Relaxed structures: TaAsI

In TaAsI, every As atom was replaced by Sb or Bi. Each began in the structure of TaAsI, and the atoms and the lattice relaxed within its symmetry.

TaSbI (P3m1), held on the lattice of TaAsI, relaxed in PBE+D3(BJ) (GPAW):
{"group": "P3m1", "cell": {"a": 3.587, "c": 6.296}, "sites": [["I", "1c", "2/3", "1/3", 0.7056], ["Sb", "1b", "1/3", "2/3", 0.2905], ["Ta", "1a", 0, 0, 0.0039]]}
